Relaxed structures: Pt4Pd3NiSi8

Biaxial strain was applied to Pt4Pd3NiSi8 in the (001) plane. Positive strain is tensile. Indices refer to the conventional cell of the ordered crystal (Pm). The atoms and the rest of the lattice relaxed, so that the only stress is the imposed one.

Pt4Pd3NiSi8 (Pm), relaxed in r2SCAN (VASP):
{"group": "Pm", "cell": {"a": 5.994, "b": 3.518, "c": 11.078, "beta": 90.05}, "sites": [["Ni", "1a", 0.3049, 0, 0.7494], ["Pd", "1b", 0.6848, 0.5, 0.7504], ["Pd", "1b", 0.6957, 0.5, 0.2494], ["Pd", "1b", 0.8026, 0.5, 0.9974], ["Pt", "1a", 0.1905, 0, 0.9961], ["Pt", "1a", 0.1976, 0, 0.5054], ["Pt", "1a", 0.3105, 0, 0.2505], ["Pt", "1b", 0.8047, 0.5, 0.5041], ["Si", "1a", 0.5736, 0, 0.596], ["Si", "1a", 0.575, 0, 0.0855], ["Si", "1a", 0.9234, 0, 0.3433], ["Si", "1a", 0.9358, 0, 0.8303], ["Si", "1b", 0.0788, 0.5, 0.1591], ["Si", "1b", 0.0901, 0.5, 0.6682], ["Si", "1b", 0.4086, 0.5, 0.9018], ["Si", "1b", 0.4233, 0.5, 0.4131]]}

Pt4Pd3NiSi8 (Pm), relaxed in PBEsol (VASP):
{"group": "Pm", "cell": {"a": 5.954, "b": 3.511, "c": 11.018, "beta": 90.08}, "sites": [["Ni", "1a", 0.3069, 0, 0.7512], ["Pd", "1b", 0.6835, 0.5, 0.7491], ["Pd", "1b", 0.6934, 0.5, 0.2476], ["Pd", "1b", 0.8049, 0.5, 0.9955], ["Pt", "1a", 0.1892, 0, 0.9978], ["Pt", "1a", 0.1954, 0, 0.5066], ["Pt", "1a", 0.3119, 0, 0.2518], ["Pt", "1b", 0.8069, 0.5, 0.503], ["Si", "1a", 0.575, 0, 0.596], ["Si", "1a", 0.5777, 0, 0.0853], ["Si", "1a", 0.9207, 0, 0.3426], ["Si", "1a", 0.9327, 0, 0.831], ["Si", "1b", 0.0792, 0.5, 0.1592], ["Si", "1b", 0.0928, 0.5, 0.6685], ["Si", "1b", 0.4076, 0.5, 0.9017], ["Si", "1b", 0.4221, 0.5, 0.413]]}

Pt4Pd3NiSi8 (Pm), +1% biaxial strain in the (001) plane, relaxed in r2SCAN (VASP):
{"group": "Pm", "cell": {"a": 6.055, "b": 3.554, "c": 10.986, "beta": 90.03}, "sites": [["Ni", "1a", 0.3033, 0, 0.7492], ["Pd", "1b", 0.6856, 0.5, 0.7506], ["Pd", "1b", 0.6958, 0.5, 0.2497], ["Pd", "1b", 0.8032, 0.5, 0.998], ["Pt", "1a", 0.1917, 0, 0.9959], ["Pt", "1a", 0.1987, 0, 0.5053], ["Pt", "1a", 0.3099, 0, 0.2503], ["Pt", "1b", 0.8045, 0.5, 0.5039], ["Si", "1a", 0.5742, 0, 0.5964], ["Si", "1a", 0.5758, 0, 0.0855], ["Si", "1a", 0.9229, 0, 0.3438], ["Si", "1a", 0.9351, 0, 0.8307], ["Si", "1b", 0.0796, 0.5, 0.1589], ["Si", "1b", 0.0895, 0.5, 0.6678], ["Si", "1b", 0.4074, 0.5, 0.9011], ["Si", "1b", 0.4228, 0.5, 0.4129]]}

Pt4Pd3NiSi8 (Pm), +1% biaxial strain in the (001) plane, relaxed in PBEsol (VASP):
{"group": "Pm", "cell": {"a": 6.014, "b": 3.546, "c": 10.921, "beta": 90.06}, "sites": [["Ni", "1a", 0.3055, 0, 0.7509], ["Pd", "1b", 0.6842, 0.5, 0.7494], ["Pd", "1b", 0.6934, 0.5, 0.248], ["Pd", "1b", 0.8056, 0.5, 0.9962], ["Pt", "1a", 0.1903, 0, 0.9975], ["Pt", "1a", 0.1963, 0, 0.5064], ["Pt", "1a", 0.3114, 0, 0.2516], ["Pt", "1b", 0.8068, 0.5, 0.5028], ["Si", "1a", 0.5757, 0, 0.5964], ["Si", "1a", 0.5785, 0, 0.0853], ["Si", "1a", 0.9202, 0, 0.3429], ["Si", "1a", 0.9317, 0, 0.8313], ["Si", "1b", 0.0801, 0.5, 0.1592], ["Si", "1b", 0.0923, 0.5, 0.6682], ["Si", "1b", 0.4063, 0.5, 0.9011], ["Si", "1b", 0.4216, 0.5, 0.4129]]}

Pt4Pd3NiSi8 (Pm), +2% biaxial strain in the (001) plane, relaxed in r2SCAN (VASP):
{"group": "Pm", "cell": {"a": 6.115, "b": 3.589, "c": 10.897, "beta": 90.01}, "sites": [["Ni", "1a", 0.3016, 0, 0.2509], ["Pd", "1b", 0.6866, 0.5, 0.2492], ["Pd", "1b", 0.6959, 0.5, 0.7501], ["Pd", "1b", 0.8037, 0.5, 0.0014], ["Pt", "1a", 0.1931, 0, 0.0044], ["Pt", "1a", 0.2, 0, 0.4948], ["Pt", "1a", 0.3091, 0, 0.7498], ["Pt", "1b", 0.8041, 0.5, 0.4965], ["Si", "1a", 0.5748, 0, 0.4031], ["Si", "1a", 0.5765, 0, 0.9144], ["Si", "1a", 0.9224, 0, 0.6556], ["Si", "1a", 0.9344, 0, 0.1689], ["Si", "1b", 0.0806, 0.5, 0.8413], ["Si", "1b", 0.0888, 0.5, 0.3325], ["Si", "1b", 0.4059, 0.5, 0.1], ["Si", "1b", 0.4223, 0.5, 0.5873]]}

Pt4Pd3NiSi8 (Pm), +2% biaxial strain in the (001) plane, relaxed in PBEsol (VASP):
{"group": "Pm", "cell": {"a": 6.074, "b": 3.581, "c": 10.826, "beta": 90.02}, "sites": [["Ni", "1a", 0.3038, 0, 0.7508], ["Pd", "1b", 0.685, 0.5, 0.7496], ["Pd", "1b", 0.6935, 0.5, 0.2482], ["Pd", "1b", 0.8063, 0.5, 0.9968], ["Pt", "1a", 0.1917, 0, 0.9971], ["Pt", "1a", 0.1974, 0, 0.5063], ["Pt", "1a", 0.3108, 0, 0.2514], ["Pt", "1b", 0.8066, 0.5, 0.5025], ["Si", "1a", 0.5763, 0, 0.5968], ["Si", "1a", 0.5794, 0, 0.0852], ["Si", "1a", 0.9198, 0, 0.3434], ["Si", "1a", 0.9306, 0, 0.8316], ["Si", "1b", 0.0813, 0.5, 0.1591], ["Si", "1b", 0.0917, 0.5, 0.668], ["Si", "1b", 0.4048, 0.5, 0.9003], ["Si", "1b", 0.4211, 0.5, 0.4128]]}

Pt4Pd3NiSi8 (Pm), +3% biaxial strain in the (001) plane, relaxed in r2SCAN (VASP):
{"group": "Pm", "cell": {"a": 6.175, "b": 3.624, "c": 10.798, "beta": 90.06}, "sites": [["Ni", "1a", 0.2995, 0, 0.2508], ["Pd", "1b", 0.6876, 0.5, 0.249], ["Pd", "1b", 0.6962, 0.5, 0.75], ["Pd", "1b", 0.8043, 0.5, 0.0007], ["Pt", "1a", 0.1949, 0, 0.0049], ["Pt", "1a", 0.2017, 0, 0.4946], ["Pt", "1a", 0.3081, 0, 0.75], ["Pt", "1b", 0.8039, 0.5, 0.4969], ["Si", "1a", 0.5755, 0, 0.4023], ["Si", "1a", 0.5775, 0, 0.9143], ["Si", "1a", 0.922, 0, 0.6546], ["Si", "1a", 0.9337, 0, 0.1685], ["Si", "1b", 0.0817, 0.5, 0.8417], ["Si", "1b", 0.0878, 0.5, 0.3326], ["Si", "1b", 0.4038, 0.5, 0.1015], ["Si", "1b", 0.4219, 0.5, 0.5875]]}

Pt4Pd3NiSi8 (Pm), +3% biaxial strain in the (001) plane, relaxed in PBEsol (VASP):
{"group": "Pm", "cell": {"a": 6.133, "b": 3.616, "c": 10.721, "beta": 90.03}, "sites": [["Ni", "1a", 0.3017, 0, 0.2493], ["Pd", "1b", 0.6858, 0.5, 0.2501], ["Pd", "1b", 0.6936, 0.5, 0.7516], ["Pd", "1b", 0.8071, 0.5, 0.0024], ["Pt", "1a", 0.1933, 0, 0.0034], ["Pt", "1a", 0.1988, 0, 0.4936], ["Pt", "1a", 0.3101, 0, 0.7489], ["Pt", "1b", 0.8065, 0.5, 0.498], ["Si", "1a", 0.5771, 0, 0.4025], ["Si", "1a", 0.5805, 0, 0.9149], ["Si", "1a", 0.9194, 0, 0.6559], ["Si", "1a", 0.9295, 0, 0.1679], ["Si", "1b", 0.0825, 0.5, 0.8411], ["Si", "1b", 0.0908, 0.5, 0.3321], ["Si", "1b", 0.4027, 0.5, 0.1011], ["Si", "1b", 0.4206, 0.5, 0.5872]]}

Pt4Pd3NiSi8 (Pm), +3% biaxial strain in the (001) plane, other dimensions held, relaxed in r2SCAN (VASP):
{"group": "Pm", "cell": {"a": 6.175, "b": 3.624, "c": 11.077, "beta": 90.06}, "sites": [["Ni", "1a", 0.299, 0, 0.7469], ["Pd", "1b", 0.6882, 0.5, 0.7523], ["Pd", "1b", 0.6981, 0.5, 0.2519], ["Pd", "1b", 0.8023, 0.5, 0.0006], ["Pt", "1a", 0.1951, 0, 0.9938], ["Pt", "1a", 0.202, 0, 0.5036], ["Pt", "1a", 0.3075, 0, 0.2486], ["Pt", "1b", 0.8015, 0.5, 0.5051], ["Si", "1a", 0.5747, 0, 0.5974], ["Si", "1a", 0.5762, 0, 0.0874], ["Si", "1a", 0.9227, 0, 0.3463], ["Si", "1a", 0.9352, 0, 0.832], ["Si", "1b", 0.0817, 0.5, 0.1576], ["Si", "1b", 0.0878, 0.5, 0.6654], ["Si", "1b", 0.4063, 0.5, 0.8997], ["Si", "1b", 0.4218, 0.5, 0.4115]]}

Pt4Pd3NiSi8 (Pm), +3% biaxial strain in the (001) plane, other dimensions held, relaxed in PBEsol (VASP):
{"group": "Pm", "cell": {"a": 6.133, "b": 3.616, "c": 11.018, "beta": 90.08}, "sites": [["Ni", "1a", 0.3013, 0, 0.7489], ["Pd", "1b", 0.6866, 0.5, 0.7509], ["Pd", "1b", 0.6955, 0.5, 0.25], ["Pd", "1b", 0.8049, 0.5, 0.9985], ["Pt", "1a", 0.1936, 0, 0.9956], ["Pt", "1a", 0.1994, 0, 0.5049], ["Pt", "1a", 0.3093, 0, 0.2501], ["Pt", "1b", 0.8041, 0.5, 0.5039], ["Si", "1a", 0.5762, 0, 0.5975], ["Si", "1a", 0.5791, 0, 0.0871], ["Si", "1a", 0.9201, 0, 0.3454], ["Si", "1a", 0.9312, 0, 0.8329], ["Si", "1b", 0.0822, 0.5, 0.1578], ["Si", "1b", 0.091, 0.5, 0.6657], ["Si", "1b", 0.4049, 0.5, 0.8996], ["Si", "1b", 0.4206, 0.5, 0.4114]]}
